Relaxed structures: InAl2N3

One point defect at a time was put into InAl2N3: N vacancy (site 1 of 3); N vacancy (site 2 of 3). The perfect cell has 36 atoms. Its lattice was held, and the atoms relaxed.

InAl2N3 (Cc), relaxed in r2SCAN:
{"group": "Cc", "cell": {"a": 5.59, "b": 9.73, "c": 5.554, "beta": 108.9}, "sites": [["Al", "4a", 0.002, 0.2556, 0.5033], ["Al", "4a", 0.4996, 0.0825, 0.5027], ["In", "4a", 0.4999, 0.4125, 0.4998], ["N", "4a", 0.0929, 0.4189, 0.3655], ["N", "4a", 0.141, 0.2691, 0.8686], ["N", "4a", 0.1475, 0.1013, 0.4036]]}

InAl2N3 (Cc), relaxed in r2SCAN+D4:
{"group": "Cc", "cell": {"a": 5.575, "b": 9.705, "c": 5.538, "beta": 108.89}, "sites": [["Al", "4a", 0.0019, 0.2556, 0.5034], ["Al", "4a", 0.4996, 0.0825, 0.5028], ["In", "4a", 0.4998, 0.4125, 0.4997], ["N", "4a", 0.0929, 0.419, 0.3655], ["N", "4a", 0.1411, 0.2691, 0.8687], ["N", "4a", 0.1475, 0.1013, 0.4036]]}

A neutral N vacancy (site 1 of 3) in InAl2N3 (Cc), 36-atom cell, relaxed in r2SCAN:
35
Lattice="0.9915 -4.865 5.2558 0.9915 4.865 5.2558 -7.3935 0 5.2482" pbc="T T T"
In -0.901 -0.83 2.64
N -1.893 1.004 3.137
Al 0.974 2.382 5.238
In 0.992 -4.009 5.262
Al -1.755 -2.574 5.261
Al -4.677 -0.79 5.257
In -1.851 0.787 5.287
N -0.014 3.887 5.761
N -0.032 -2.23 5.953
N -5.359 0.804 5.967
N 0.242 0.811 5.97
N -2.826 2.643 5.96
In -2.715 -0.882 7.606
Al -2.688 -4.049 7.895
Al -5.495 -2.376 7.873
Al 0.081 -2.36 7.884
Al -5.484 0.806 7.876
Al 0.086 0.807 7.868
Al -2.703 2.471 7.867
N -3.685 0.954 8.358
N -3.73 -2.616 8.573
N -6.257 -0.784 8.586
N -0.712 -0.776 8.564
N -6.516 2.26 8.568
N -0.937 2.272 8.623
N -3.428 4.067 8.645
Al -3.59 -2.468 10.48
Al -6.395 -0.778 10.492
Al -0.817 -0.82 10.473
In -3.594 0.828 10.472
N -4.606 -0.984 11.024
N -1.58 0.768 11.236
N -4.627 2.603 11.2
In -4.496 -0.839 13.139
N -5.513 0.991 13.648

A neutral N vacancy (site 1 of 3) in InAl2N3 (Cc), 36-atom cell, relaxed in PBEsol:
35
Lattice="0.9871 -4.8632 5.258 0.9871 4.8632 5.258 -7.4004 0 5.2579" pbc="T T T"
In -0.902 -0.833 2.638
N -1.896 0.993 3.154
Al 0.971 2.381 5.239
In 0.987 -4.008 5.26
Al -1.757 -2.569 5.265
Al -4.686 -0.785 5.258
In -1.861 0.784 5.297
N -0.017 3.89 5.765
N -0.032 -2.233 5.962
N -5.369 0.81 5.973
N 0.224 0.809 5.973
N -2.83 2.636 5.967
In -2.719 -0.877 7.622
Al -2.698 -4.049 7.9
Al -5.502 -2.375 7.879
Al 0.076 -2.364 7.892
Al -5.496 0.805 7.883
Al 0.077 0.806 7.875
Al -2.71 2.47 7.875
N -3.691 0.948 8.368
N -3.731 -2.605 8.575
N -6.271 -0.785 8.596
N -0.724 -0.778 8.571
N -6.524 2.26 8.579
N -0.943 2.274 8.629
N -3.44 4.066 8.648
Al -3.599 -2.464 10.487
Al -6.409 -0.779 10.504
Al -0.828 -0.818 10.48
In -3.605 0.829 10.48
N -4.614 -0.977 11.036
N -1.594 0.771 11.244
N -4.634 2.6 11.209
In -4.51 -0.84 13.15
N -5.524 0.987 13.66

A neutral N vacancy (site 1 of 3) in InAl2N3 (Cc), 36-atom cell, relaxed in r2SCAN+D4:
35
Lattice="0.9894 -4.8526 5.2413 0.9894 4.8526 5.2413 -7.373 0 5.2328" pbc="T T T"
In -0.898 -0.829 2.633
N -1.887 1.002 3.128
In 0.99 -3.997 5.249
Al -1.755 -2.561 5.248
Al -4.656 -0.792 5.246
Al 0.973 2.377 5.223
In -1.843 0.784 5.271
N -0.013 3.879 5.744
N -0.033 -2.222 5.937
N -5.342 0.801 5.949
N -2.817 2.636 5.942
N 0.243 0.811 5.954
In -2.71 -0.88 7.58
Al -5.479 -2.37 7.85
Al 0.085 0.805 7.847
Al -2.694 2.464 7.844
Al -2.68 -4.04 7.873
Al 0.082 -2.352 7.862
Al -5.469 0.803 7.853
N -3.673 0.949 8.334
N -3.719 -2.61 8.548
N -0.713 -0.774 8.538
N -6.498 2.254 8.542
N -6.24 -0.782 8.561
N -0.934 2.267 8.599
N -3.416 4.055 8.622
Al -3.578 -2.462 10.45
Al -0.815 -0.817 10.443
In -3.584 0.825 10.442
Al -6.378 -0.775 10.463
N -4.592 -0.983 10.995
N -1.575 0.766 11.205
N -4.614 2.594 11.168
In -4.481 -0.837 13.105
N -5.497 0.988 13.611

A neutral N vacancy (site 2 of 3) in InAl2N3 (Cc), 36-atom cell, spin-polarized, relaxed in r2SCAN:
35
Lattice="0.9915 -4.865 5.2558 0.9915 4.865 5.2558 -7.3935 0 5.2482" pbc="T T T"
In -0.909 -0.823 2.661
N -1.93 1 3.134
Al -1.845 -2.482 5.187
Al -4.559 -0.811 5.195
In -1.781 0.883 5.25
N -2.778 -0.958 5.745
N -0.015 3.911 5.794
N -0.086 -2.202 5.853
N -5.313 0.771 5.896
N 0.28 0.854 5.912
N -2.818 2.628 5.934
Al -0.007 -2.406 7.723
Al -5.502 0.731 7.761
Al -2.73 2.494 7.85
Al -2.734 -4.071 7.859
Al -5.476 -2.405 7.907
In -2.709 -0.832 7.868
Al 0.129 0.816 7.854
N -3.754 0.996 8.403
N -0.95 2.236 8.536
N -3.708 -2.595 8.588
N -6.25 -0.788 8.597
N -0.641 -0.804 8.553
N -3.47 4.068 8.56
In -6.385 -3.986 10.52
Al -3.598 -2.476 10.501
Al -6.377 -0.782 10.493
Al -0.799 -0.797 10.484
In -3.644 0.798 10.554
Al -6.309 2.49 10.625
N -4.627 -1.026 11.111
N -1.585 0.794 11.196
N -4.549 2.625 11.265
In -4.64 -1.071 13.319
N -5.493 0.97 13.645

A neutral N vacancy (site 2 of 3) in InAl2N3 (Cc), 36-atom cell, spin-polarized, relaxed in PBEsol:
35
Lattice="0.9871 -4.8632 5.258 0.9871 4.8632 5.258 -7.4004 0 5.2579" pbc="T T T"
In -0.909 -0.827 2.653
N -1.92 0.995 3.136
Al -1.847 -2.478 5.194
Al -4.574 -0.808 5.206
In -1.789 0.88 5.253
N -2.787 -0.954 5.753
N -0.016 3.909 5.785
N -0.08 -2.21 5.864
N -5.336 0.779 5.918
N 0.265 0.846 5.918
N -2.824 2.624 5.943
Al -0.022 -2.384 7.74
Al -5.489 0.731 7.787
Al -2.74 -4.069 7.866
Al -5.484 -2.405 7.913
In -2.72 -0.834 7.875
Al 0.115 0.816 7.856
Al -2.732 2.493 7.858
N -3.746 0.992 8.42
N -0.952 2.242 8.543
N -3.715 -2.596 8.599
N -6.263 -0.784 8.604
N -0.661 -0.794 8.565
N -3.489 4.067 8.57
In -6.401 -3.989 10.519
Al -3.608 -2.473 10.512
Al -6.391 -0.782 10.504
Al -0.814 -0.796 10.491
In -3.647 0.802 10.564
Al -6.327 2.472 10.631
N -4.635 -1.017 11.117
N -1.595 0.796 11.208
N -4.565 2.622 11.269
In -4.651 -1.07 13.31
N -5.505 0.958 13.652

A neutral N vacancy (site 2 of 3) in InAl2N3 (Cc), 36-atom cell, spin-polarized, relaxed in r2SCAN+D4:
35
Lattice="0.9894 -4.8526 5.2413 0.9894 4.8526 5.2413 -7.373 0 5.2328" pbc="T T T"
In -0.907 -0.823 2.653
N -1.924 0.997 3.125
Al -1.839 -2.476 5.173
Al -4.546 -0.809 5.181
In -1.775 0.881 5.236
N -2.769 -0.955 5.729
N -0.085 -2.197 5.836
N -0.014 3.901 5.776
N -5.298 0.77 5.88
N 0.28 0.852 5.894
N -2.81 2.622 5.917
Al -0.001 -2.402 7.702
Al -5.491 0.733 7.741
Al -2.726 -4.06 7.837
In -2.7 -0.829 7.847
Al 0.13 0.813 7.83
Al -2.722 2.487 7.828
Al -5.46 -2.398 7.884
N -3.745 0.995 8.381
N -0.636 -0.802 8.529
N -0.947 2.229 8.511
N -3.461 4.058 8.536
N -3.696 -2.588 8.564
N -6.233 -0.786 8.573
In -6.367 -3.975 10.49
Al -3.586 -2.47 10.471
Al -6.36 -0.78 10.463
Al -0.795 -0.795 10.453
In -3.634 0.796 10.526
Al -6.29 2.483 10.59
N -4.614 -1.024 11.082
N -1.58 0.792 11.164
N -4.536 2.619 11.232
In -4.626 -1.07 13.283
N -5.475 0.966 13.605
